Relaxed structures: CuAgBr2

One point defect at a time was put into CuAgBr2: Br vacancy; Ag-on-Cu antisite; Ag vacancy. The perfect cell has 32 atoms. Its lattice was held, and the atoms relaxed.

CuAgBr2 (P-4m2), relaxed in r2SCAN:
{"group": "P-4m2", "cell": {"a": 4.093, "c": 6.245}, "sites": [["Ag", "1c", 0.5, 0.5, 0.5], ["Br", "2g", 0, 0.5, 0.2172], ["Cu", "1a", 0, 0, 0]]}

CuAgBr2 (P-4m2), relaxed in r2SCAN+D3(BJ)-ATM:
{"group": "P-4m2", "cell": {"a": 4.058, "c": 6.25}, "sites": [["Ag", "1c", 0.5, 0.5, 0.5], ["Br", "2g", 0, 0.5, 0.2175], ["Cu", "1a", 0, 0, 0]]}

A neutral Br vacancy in CuAgBr2 (P-4m2), 32-atom cell, relaxed in r2SCAN:
{"group": "Fmm2", "cell": {"a": 16.373, "b": 16.373, "c": 12.49}, "sites": [["Ag", "8d", 0.0824, 0, 0.2879], ["Ag", "8d", 0.1242, 0, 0.8826], ["Ag", "16e", 0.1179, 0.2493, 0.3842], ["Br", "4a", 0, 0, 0.7377], ["Br", "8b", 0.25, 0.25, 0.2416], ["Br", "8c", 0, 0.2498, 0.2347], ["Br", "8d", 0.2468, 0, 0.2432], ["Br", "16e", 0.1217, 0.1237, 0.0288], ["Br", "16e", 0.1251, 0.1176, 0.5137], ["Cu", "8c", 0, 0.076, 0.1399], ["Cu", "8c", 0, 0.127, 0.6224], ["Cu", "16e", 0.245, 0.1257, 0.6291]]}

A neutral Br vacancy in CuAgBr2 (P-4m2), 32-atom cell, relaxed in PBEsol:
{"group": "Fmm2", "cell": {"a": 16.19, "b": 16.19, "c": 12.225}, "sites": [["Ag", "8d", 0.0829, 0, 0.2882], ["Ag", "8d", 0.1251, 0, 0.8816], ["Ag", "16e", 0.1182, 0.2484, 0.3843], ["Br", "4a", 0, 0, 0.7388], ["Br", "8b", 0.25, 0.25, 0.2428], ["Br", "8c", 0, 0.2475, 0.2349], ["Br", "8d", 0.2457, 0, 0.2434], ["Br", "16e", 0.1219, 0.1238, 0.0271], ["Br", "16e", 0.1247, 0.1175, 0.5142], ["Cu", "8c", 0, 0.0775, 0.1385], ["Cu", "8c", 0, 0.1276, 0.6246], ["Cu", "16e", 0.2457, 0.1258, 0.6291]]}

A neutral Br vacancy in CuAgBr2 (P-4m2), 32-atom cell, relaxed in r2SCAN+D3(BJ)-ATM:
{"group": "Fmm2", "cell": {"a": 16.231, "b": 16.231, "c": 12.5}, "sites": [["Ag", "8d", 0.0829, 0, 0.2985], ["Ag", "8d", 0.1234, 0, 0.882], ["Ag", "16e", 0.1173, 0.2477, 0.8835], ["Br", "4a", 0, 0, 0.7349], ["Br", "8b", 0.25, 0.25, 0.2405], ["Br", "8c", 0, 0.2485, 0.2321], ["Br", "8d", 0.2476, 0, 0.2429], ["Br", "16e", 0.1206, 0.1228, 0.0299], ["Br", "16e", 0.1254, 0.117, 0.5095], ["Cu", "8c", 0, 0.0765, 0.1495], ["Cu", "8c", 0, 0.1274, 0.6192], ["Cu", "16e", 0.2449, 0.1253, 0.6274]]}

A neutral Ag-on-Cu antisite in CuAgBr2 (P-4m2), 32-atom cell, relaxed in r2SCAN:
{"group": "I-42m", "cell": {"a": 11.578, "c": 12.49}, "sites": [["Ag", "2a", 0, 0, 0], ["Ag", "16j", 0.0051, 0.2571, 0.2514], ["Br", "8i", 0.1222, 0.1222, 0.3891], ["Br", "8i", 0.1361, 0.1361, 0.8792], ["Br", "16j", 0.125, 0.3739, 0.6058], ["Cu", "2b", 0, 0, 0.5], ["Cu", "4c", 0, 0.5, 0], ["Cu", "8i", 0.2458, 0.2458, 0.4978]]}

A neutral Ag-on-Cu antisite in CuAgBr2 (P-4m2), 32-atom cell, relaxed in PBEsol:
{"group": "I-42m", "cell": {"a": 11.448, "c": 12.225}, "sites": [["Ag", "2a", 0, 0, 0], ["Ag", "16j", 0.004, 0.2563, 0.251], ["Br", "8i", 0.1223, 0.1223, 0.3882], ["Br", "8i", 0.1357, 0.1357, 0.88], ["Br", "16j", 0.1249, 0.3741, 0.6067], ["Cu", "2b", 0, 0, 0.5], ["Cu", "4c", 0, 0.5, 0], ["Cu", "8i", 0.2455, 0.2455, 0.4983]]}

A neutral Ag-on-Cu antisite in CuAgBr2 (P-4m2), 32-atom cell, relaxed in r2SCAN+D3(BJ)-ATM:
{"group": "I-42m", "cell": {"a": 11.477, "c": 12.5}, "sites": [["Ag", "2a", 0, 0, 0], ["Ag", "16j", 0.0059, 0.2591, 0.2517], ["Br", "8i", 0.1219, 0.1219, 0.3884], ["Br", "8i", 0.1355, 0.1355, 0.8776], ["Br", "16j", 0.1254, 0.3735, 0.6051], ["Cu", "2b", 0, 0, 0.5], ["Cu", "4c", 0, 0.5, 0], ["Cu", "8i", 0.2463, 0.2463, 0.4959]]}

A neutral Ag vacancy in CuAgBr2 (P-4m2), 32-atom cell, relaxed in r2SCAN:
{"group": "I-42m", "cell": {"a": 11.578, "c": 12.49}, "sites": [["Ag", "2b", 0, 0, 0.5], ["Ag", "4c", 0, 0.5, 0], ["Ag", "8i", 0.2404, 0.2404, 0.9972], ["Br", "8i", 0.1157, 0.1157, 0.8622], ["Br", "8i", 0.1278, 0.1278, 0.3617], ["Br", "16j", 0.1255, 0.3744, 0.1426], ["Cu", "16j", 0.0037, 0.2448, 0.7523]]}

A neutral Ag vacancy in CuAgBr2 (P-4m2), 32-atom cell, relaxed in PBEsol:
{"group": "I-42m", "cell": {"a": 11.448, "c": 12.225}, "sites": [["Ag", "2b", 0, 0, 0.5], ["Ag", "4c", 0, 0.5, 0], ["Ag", "8i", 0.2412, 0.2412, 0.9964], ["Br", "8i", 0.1158, 0.1158, 0.8627], ["Br", "8i", 0.1275, 0.1275, 0.3621], ["Br", "16j", 0.1254, 0.3741, 0.1416], ["Cu", "16j", 0.0035, 0.2455, 0.752]]}

A neutral Ag vacancy in CuAgBr2 (P-4m2), 32-atom cell, relaxed in r2SCAN+D3(BJ)-ATM:
{"group": "I-42m", "cell": {"a": 11.477, "c": 12.5}, "sites": [["Ag", "2b", 0, 0, 0.5], ["Ag", "4c", 0, 0.5, 0], ["Ag", "8i", 0.2408, 0.2408, 0.9972], ["Br", "8i", 0.1143, 0.1143, 0.8648], ["Br", "8i", 0.1277, 0.1277, 0.3614], ["Br", "16j", 0.1251, 0.3739, 0.6428], ["Cu", "16j", 0.0039, 0.2441, 0.7535]]}
